Relaxed structures: HfZrAu2

In HfZrAu2, a fraction x of the Au atoms was replaced by Pt. Every composition used one cell of 8 atoms with 4 of these sites, and the atoms and the lattice relaxed.

HfZrAu2 (P4mm), relaxed in PBEsol (our DFT code):
{"group": "P4mm", "cell": {"a": 3.484, "c": 6.29}, "sites": [["Au", "1a", 0, 0, 0.7774], ["Au", "1b", 0.5, 0.5, 0.525], ["Hf", "1b", 0.5, 0.5, 0.9993], ["Zr", "1a", 0, 0, 0.2976]]}

HfZrAu2 (P4mm), relaxed in LDA (VASP):
{"group": "P4mm", "cell": {"a": 3.459, "c": 6.233}, "sites": [["Au", "1a", 0, 0, 0.5251], ["Au", "1b", 0.5, 0.5, 0.7785], ["Hf", "1a", 0, 0, 0.9989], ["Zr", "1b", 0.5, 0.5, 0.2967]]}

HfZrAu2 (P4mm), relaxed in OFR2 (VASP):
{"group": "P4mm", "cell": {"a": 3.489, "c": 6.3}, "sites": [["Au", "1a", 0, 0, 0.7787], ["Au", "1b", 0.5, 0.5, 0.5253], ["Hf", "1b", 0.5, 0.5, 0.9979], ["Zr", "1a", 0, 0, 0.2975]]}

HfZrAu2 (P4mm), relaxed in r2SCAN+SOC (our DFT code):
{"group": "P4mm", "cell": {"a": 3.511, "c": 6.326}, "sites": [["Au", "1a", 0, 0, 0.5249], ["Au", "1b", 0.5, 0.5, 0.7786], ["Hf", "1a", 0, 0, 0.9973], ["Zr", "1b", 0.5, 0.5, 0.2985]]}

HfZrAu2 (P4mm), relaxed in HSE06 (our DFT code):
{"group": "P4mm", "cell": {"a": 3.507, "c": 6.379}, "sites": [["Au", "1a", 0, 0, 0.5249], ["Au", "1b", 0.5, 0.5, 0.7771], ["Hf", "1a", 0, 0, 0.9993], ["Zr", "1b", 0.5, 0.5, 0.298]]}

Hf2Zr2PtAu3 (I4mm), relaxed in PBEsol (our DFT code):
{"group": "I4mm", "cell": {"a": 4.917, "c": 12.468}, "sites": [["Au", "2a", 0, 0, 0.7632], ["Au", "4b", 0, 0.5, 0.3894], ["Hf", "2a", 0, 0, 0.0016], ["Hf", "2a", 0, 0, 0.4974], ["Pt", "2a", 0, 0, 0.2558], ["Zr", "4b", 0, 0.5, 0.1512]]}

Hf2Zr2PtAu3 (I4mm), relaxed in r2SCAN+SOC (our DFT code):
{"group": "I4mm", "cell": {"a": 4.958, "c": 12.531}, "sites": [["Au", "2a", 0, 0, 0.7633], ["Au", "4b", 0, 0.5, 0.39], ["Hf", "2a", 0, 0, 0.0007], ["Hf", "2a", 0, 0, 0.4963], ["Pt", "2a", 0, 0, 0.2558], ["Zr", "4b", 0, 0.5, 0.1517]]}

HfZrPtAu (P4mm), relaxed in r2SCAN (our DFT code):
{"group": "P4mm", "cell": {"a": 3.497, "c": 6.245}, "sites": [["Au", "1a", 0, 0, 0.7798], ["Hf", "1b", 0.5, 0.5, 0.9968], ["Pt", "1b", 0.5, 0.5, 0.5147], ["Zr", "1a", 0, 0, 0.308]]}

HfZrPtAu (P4mm), relaxed in PBEsol (our DFT code):
{"group": "P4mm", "cell": {"a": 3.469, "c": 6.179}, "sites": [["Au", "1b", 0.5, 0.5, 0.779], ["Hf", "1a", 0, 0, 0.998], ["Pt", "1a", 0, 0, 0.5155], ["Zr", "1b", 0.5, 0.5, 0.3069]]}

HfZrPtAu (P4mm), relaxed in LDA (VASP):
{"group": "P4mm", "cell": {"a": 3.446, "c": 6.121}, "sites": [["Au", "1b", 0.5, 0.5, 0.7802], ["Hf", "1a", 0, 0, 0.9975], ["Pt", "1a", 0, 0, 0.5158], ["Zr", "1b", 0.5, 0.5, 0.3057]]}

HfZrPtAu (P4mm), relaxed in OFR2 (VASP):
{"group": "P4mm", "cell": {"a": 3.475, "c": 6.19}, "sites": [["Au", "1b", 0.5, 0.5, 0.7803], ["Hf", "1a", 0, 0, 0.9961], ["Pt", "1a", 0, 0, 0.5158], ["Zr", "1b", 0.5, 0.5, 0.3071]]}

HfZrPtAu (P4mm), relaxed in r2SCAN+SOC (our DFT code):
{"group": "P4mm", "cell": {"a": 3.501, "c": 6.206}, "sites": [["Au", "1b", 0.5, 0.5, 0.7805], ["Hf", "1a", 0, 0, 0.9955], ["Pt", "1a", 0, 0, 0.5152], ["Zr", "1b", 0.5, 0.5, 0.3081]]}

HfZrPtAu (P4mm), relaxed in HSE06 (our DFT code):
{"group": "P4mm", "cell": {"a": 3.485, "c": 6.285}, "sites": [["Au", "1a", 0, 0, 0.7764], ["Hf", "1b", 0.5, 0.5, 0.9983], ["Pt", "1b", 0.5, 0.5, 0.5157], ["Zr", "1a", 0, 0, 0.3089]]}

Hf2Zr2Pt3Au (I4mm), relaxed in PBEsol (our DFT code):
{"group": "I4mm", "cell": {"a": 4.922, "c": 12.191}, "sites": [["Au", "2a", 0, 0, 0.889], ["Hf", "4b", 0, 0.5, 0.4954], ["Pt", "2a", 0, 0, 0.398], ["Pt", "4b", 0, 0.5, 0.2558], ["Zr", "2a", 0, 0, 0.1576], ["Zr", "2a", 0, 0, 0.6522]]}

Hf2Zr2Pt3Au (I4mm), relaxed in r2SCAN+SOC (our DFT code):
{"group": "I4mm", "cell": {"a": 4.987, "c": 12.228}, "sites": [["Au", "2a", 0, 0, 0.8904], ["Hf", "4b", 0, 0.5, 0.4927], ["Pt", "2a", 0, 0, 0.4005], ["Pt", "4b", 0, 0.5, 0.2544], ["Zr", "2a", 0, 0, 0.1601], ["Zr", "2a", 0, 0, 0.6541]]}

HfZrPt2 (P4mm), relaxed in r2SCAN (our DFT code):
{"group": "P4mm", "cell": {"a": 3.57, "c": 6.005}, "sites": [["Hf", "1a", 0, 0, 0.974], ["Pt", "1a", 0, 0, 0.4988], ["Pt", "1b", 0.5, 0.5, 0.8036], ["Zr", "1b", 0.5, 0.5, 0.3228]]}

HfZrPt2 (P4mm), relaxed in PBEsol (our DFT code):
{"group": "P4mm", "cell": {"a": 3.51, "c": 5.994}, "sites": [["Hf", "1a", 0, 0, 0.981], ["Pt", "1a", 0, 0, 0.5049], ["Pt", "1b", 0.5, 0.5, 0.7972], ["Zr", "1b", 0.5, 0.5, 0.3162]]}

HfZrPt2 (P4mm), relaxed in LDA (VASP):
{"group": "P4mm", "cell": {"a": 3.48, "c": 5.952}, "sites": [["Hf", "1b", 0.5, 0.5, 0.9823], ["Pt", "1a", 0, 0, 0.7975], ["Pt", "1b", 0.5, 0.5, 0.5059], ["Zr", "1a", 0, 0, 0.3135]]}

HfZrPt2 (P4mm), relaxed in OFR2 (VASP):
{"group": "P4mm", "cell": {"a": 3.534, "c": 5.984}, "sites": [["Hf", "1a", 0, 0, 0.976], ["Pt", "1a", 0, 0, 0.502], ["Pt", "1b", 0.5, 0.5, 0.8014], ["Zr", "1b", 0.5, 0.5, 0.3199]]}

HfZrPt2 (P4mm), relaxed in r2SCAN+SOC (our DFT code):
{"group": "P4mm", "cell": {"a": 3.572, "c": 5.982}, "sites": [["Hf", "1b", 0.5, 0.5, 0.9741], ["Pt", "1a", 0, 0, 0.8034], ["Pt", "1b", 0.5, 0.5, 0.4991], ["Zr", "1a", 0, 0, 0.3227]]}
